Relaxed structures: Na3BN2

One point defect at a time was put into Na3BN2: B vacancy; B interstitial. The perfect cell has 24 atoms. Its lattice was held, and the atoms relaxed.

A neutral B vacancy in Na3BN2 (P21/c), 24-atom cell, spin-polarized, relaxed in r2SCAN (VASP):
23
Lattice="-5.6729 0 -0.0051 -2.8432 0 -7.2817 0 -7.8729 0" pbc="T T T"
Na -4.203 -7.481 -7.281
Na -6.828 -0.603 -7.235
Na -4.543 -4.158 -6.392
N -3.141 -1.831 -6.28
B -7.784 -2.629 -5.957
Na -7.532 -5.633 -5.92
N -6.732 -3.411 -5.639
N -5.939 -7.349 -5.232
Na -5.122 -1.711 -4.972
B -4.922 -6.531 -4.899
N -3.895 -5.719 -4.579
Na -2.498 -0.222 -4.56
Na -2.832 -3.693 -3.73
Na -5.697 -4.253 -3.514
Na -5.899 -7.845 -2.78
N -4.513 -2.203 -2.689
Na -3.222 -6.344 -2.351
B -3.458 -1.431 -2.366
N -2.412 -0.646 -2.033
N -1.835 -4.555 -1.648
Na -0.882 -2.312 -1.291
N -0.648 -4.772 -1.183
Na -4.109 -3.805 -0.903

A neutral B vacancy in Na3BN2 (P21/c), 24-atom cell, spin-polarized, relaxed in PBE (VASP):
23
Lattice="-5.7338 0 0.0039 -2.862 0 -7.3697 0 -7.9986 0" pbc="T T T"
Na -4.247 -7.649 -7.333
Na -6.932 -0.571 -7.324
Na -4.57 -4.245 -6.464
N -3.153 -1.885 -6.349
B -7.843 -2.685 -6.026
Na -7.577 -5.734 -5.931
N -6.786 -3.475 -5.708
N -5.972 -7.475 -5.278
Na -5.176 -1.738 -5.03
B -4.958 -6.635 -4.946
N -3.939 -5.796 -4.629
Na -2.512 -0.271 -4.607
Na -2.874 -3.736 -3.791
Na -5.732 -4.313 -3.581
Na -5.958 -7.956 -2.803
N -4.549 -2.24 -2.709
Na -3.273 -6.446 -2.375
B -3.494 -1.454 -2.38
N -2.448 -0.649 -2.049
N -1.847 -4.626 -1.695
Na -0.881 -2.316 -1.309
N -0.671 -4.8 -1.243
Na -4.165 -3.866 -0.904

A neutral B interstitial in Na3BN2 (P21/c), 24-atom cell, spin-polarized, relaxed in r2SCAN (VASP):
25
Lattice="-5.6729 0 -0.0051 -2.8432 0 -7.2817 0 -7.8729 0" pbc="T T T"
Na -4.735 -4.151 -6.385
N -3.284 -1.714 -6.252
N -5.681 -6.436 -6.02
Na -7.788 -5.403 -5.954
B -7.901 -2.487 -5.938
N -6.864 -3.28 -5.614
B -6.131 -7.278 -5.035
B -4.793 -6.227 -4.858
Na -5.253 -1.793 -4.871
N -3.822 -5.476 -4.352
Na -2.842 -0.246 -4.347
Na -2.767 -3.569 -3.578
Na -5.744 -4.188 -3.455
Na -6.018 -7.789 -2.574
N -4.663 -2.197 -2.584
B -3.628 -1.422 -2.219
Na -3.327 -6.217 -2.119
N -2.6 -0.627 -1.884
N -1.76 -4.472 -1.576
B -0.775 -5.316 -1.23
Na -1.002 -2.312 -1.235
N -5.441 -6.141 -0.895
Na -4.02 -3.791 -0.844
Na -1.409 -7.691 -0.001
Na -4.277 -0.212 -0.022
